Relaxed structures: LaAg3O4

In LaAg3O4, every Ag atom was replaced by Mn, Fe or Au. Each began in the structure of LaAg3O4, and the atoms and the lattice relaxed within its symmetry.

LaAg3O4 (Pm-3n), relaxed in AM05 (VASP):
{"group": "Pm-3n", "cell": {"a": 6.072}, "sites": [["Ag", "6c", 0, 0.5, 0.25], ["La", "2a", 0, 0, 0], ["O", "8e", 0.25, 0.25, 0.25]]}

LaAg3O4 (Pm-3n), relaxed in TM (VASP):
{"group": "Pm-3n", "cell": {"a": 6.11}, "sites": [["Ag", "6c", 0, 0.5, 0.25], ["La", "2a", 0, 0, 0], ["O", "8e", 0.25, 0.25, 0.25]]}

LaAg3O4 (Pm-3n), relaxed in HSEsol (our DFT code):
{"group": "Pm-3n", "cell": {"a": 6.048}, "sites": [["Ag", "6c", 0, 0.5, 0.25], ["La", "2a", 0, 0, 0], ["O", "8e", 0.25, 0.25, 0.25]]}

LaAg3O4 (Pm-3n), relaxed in vdW-DF (SIESTA):
{"group": "Pm-3n", "cell": {"a": 6.274}, "sites": [["Ag", "6c", 0, 0.5, 0.25], ["La", "2a", 0, 0, 0], ["O", "8e", 0.25, 0.25, 0.25]]}

LaMn3O4 (Pm-3n), spin-polarized, unstable to distortion according to a learned potential, relaxed in PBEsol (our DFT code):
{"group": "Pm-3n", "cell": {"a": 5.686}, "sites": [["La", "2a", 0, 0, 0], ["Mn", "6c", 0, 0.5, 0.25], ["O", "8e", 0.25, 0.25, 0.25]]}

LaMn3O4 (Pm-3n), spin-polarized, unstable to distortion according to a learned potential, relaxed in TM (VASP):
{"group": "Pm-3n", "cell": {"a": 5.798}, "sites": [["La", "2a", 0, 0, 0], ["Mn", "6c", 0, 0.5, 0.25], ["O", "8e", 0.25, 0.25, 0.25]]}

LaMn3O4 (Pm-3n), spin-polarized, unstable to distortion according to a learned potential, relaxed in HSE06 (our DFT code):
{"group": "Pm-3n", "cell": {"a": 5.97}, "sites": [["La", "2a", 0, 0, 0], ["Mn", "6c", 0, 0.5, 0.25], ["O", "8e", 0.25, 0.25, 0.25]]}

LaMn3O4 (Pm-3n), spin-polarized, unstable to distortion according to a learned potential, relaxed in HSEsol (our DFT code):
{"group": "Pm-3n", "cell": {"a": 5.913}, "sites": [["La", "2a", 0, 0, 0], ["Mn", "6c", 0, 0.5, 0.25], ["O", "8e", 0.25, 0.25, 0.25]]}

LaFe3O4 (Pm-3n), spin-polarized, relaxed in r2SCAN (our DFT code):
{"group": "Pm-3n", "cell": {"a": 5.804}, "sites": [["Fe", "6c", 0, 0.5, 0.25], ["La", "2a", 0, 0, 0], ["O", "8e", 0.25, 0.25, 0.25]]}

LaFe3O4 (Pm-3n), spin-polarized, relaxed in PBEsol (our DFT code) (doubtful):
{"group": "Pm-3n", "cell": {"a": 5.607}, "sites": [["Fe", "6c", 0, 0.5, 0.25], ["La", "2a", 0, 0, 0], ["O", "8e", 0.25, 0.25, 0.25]]}

LaFe3O4 (Pm-3n), spin-polarized, relaxed in TM (VASP):
{"group": "Pm-3n", "cell": {"a": 5.73}, "sites": [["Fe", "6c", 0, 0.5, 0.25], ["La", "2a", 0, 0, 0], ["O", "8e", 0.25, 0.25, 0.25]]}

LaFe3O4 (Pm-3n), spin-polarized, relaxed in HSE06 (our DFT code):
{"group": "Pm-3n", "cell": {"a": 5.846}, "sites": [["Fe", "6c", 0, 0.5, 0.25], ["La", "2a", 0, 0, 0], ["O", "8e", 0.25, 0.25, 0.25]]}

LaAu3O4 (Pm-3n), unstable to distortion according to a learned potential, relaxed in PBEsol (our DFT code):
{"group": "Pm-3n", "cell": {"a": 6.128}, "sites": [["Au", "6c", 0, 0.5, 0.25], ["La", "2a", 0, 0, 0], ["O", "8e", 0.25, 0.25, 0.25]]}

LaAu3O4 (Pm-3n), unstable to distortion according to a learned potential, relaxed in AM05 (VASP):
{"group": "Pm-3n", "cell": {"a": 6.132}, "sites": [["Au", "6c", 0, 0.5, 0.25], ["La", "2a", 0, 0, 0], ["O", "8e", 0.25, 0.25, 0.25]]}

LaAu3O4 (Pm-3n), unstable to distortion according to a learned potential, relaxed in TM (VASP):
{"group": "Pm-3n", "cell": {"a": 6.166}, "sites": [["Au", "6c", 0, 0.5, 0.25], ["La", "2a", 0, 0, 0], ["O", "8e", 0.25, 0.25, 0.25]]}

LaAu3O4 (Pm-3n), unstable to distortion according to a learned potential, relaxed in HSE06 (our DFT code):
{"group": "Pm-3n", "cell": {"a": 6.166}, "sites": [["Au", "6c", 0, 0.5, 0.25], ["La", "2a", 0, 0, 0], ["O", "8e", 0.25, 0.25, 0.25]]}

LaAu3O4 (Pm-3n), unstable to distortion according to a learned potential, relaxed in HSEsol (our DFT code):
{"group": "Pm-3n", "cell": {"a": 6.103}, "sites": [["Au", "6c", 0, 0.5, 0.25], ["La", "2a", 0, 0, 0], ["O", "8e", 0.25, 0.25, 0.25]]}

LaAu3O4 (Pm-3n), unstable to distortion according to a learned potential, relaxed in vdW-DF (SIESTA):
{"group": "Pm-3n", "cell": {"a": 6.325}, "sites": [["Au", "6c", 0, 0.5, 0.25], ["La", "2a", 0, 0, 0], ["O", "8e", 0.25, 0.25, 0.25]]}

LaFe3O4 (Pm-3n), held on the lattice of LaAg3O4, spin-polarized, relaxed in r2SCAN (our DFT code):
{"group": "Pm-3n", "cell": {"a": 6.116}, "sites": [["Fe", "6c", 0, 0.5, 0.25], ["La", "2a", 0, 0, 0], ["O", "8e", 0.25, 0.25, 0.25]]}

LaFe3O4 (Pm-3n), held on the lattice of LaAg3O4, spin-polarized, relaxed in PBEsol (our DFT code):
{"group": "Pm-3n", "cell": {"a": 6.067}, "sites": [["Fe", "6c", 0, 0.5, 0.25], ["La", "2a", 0, 0, 0], ["O", "8e", 0.25, 0.25, 0.25]]}

LaFe3O4 (Pm-3n), held on the lattice of LaAg3O4, spin-polarized, relaxed in TM (VASP):
{"group": "Pm-3n", "cell": {"a": 6.11}, "sites": [["Fe", "6c", 0, 0.5, 0.25], ["La", "2a", 0, 0, 0], ["O", "8e", 0.25, 0.25, 0.25]]}

LaFe3O4 (Pm-3n), held on the lattice of LaAg3O4, spin-polarized, relaxed in HSE06 (our DFT code):
{"group": "Pm-3n", "cell": {"a": 6.115}, "sites": [["Fe", "6c", 0, 0.5, 0.25], ["La", "2a", 0, 0, 0], ["O", "8e", 0.25, 0.25, 0.25]]}

LaFe3O4 (Pm-3n), held on the lattice of LaAg3O4, spin-polarized, relaxed in HSEsol (our DFT code):
{"group": "Pm-3n", "cell": {"a": 6.048}, "sites": [["Fe", "6c", 0, 0.5, 0.25], ["La", "2a", 0, 0, 0], ["O", "8e", 0.25, 0.25, 0.25]]}
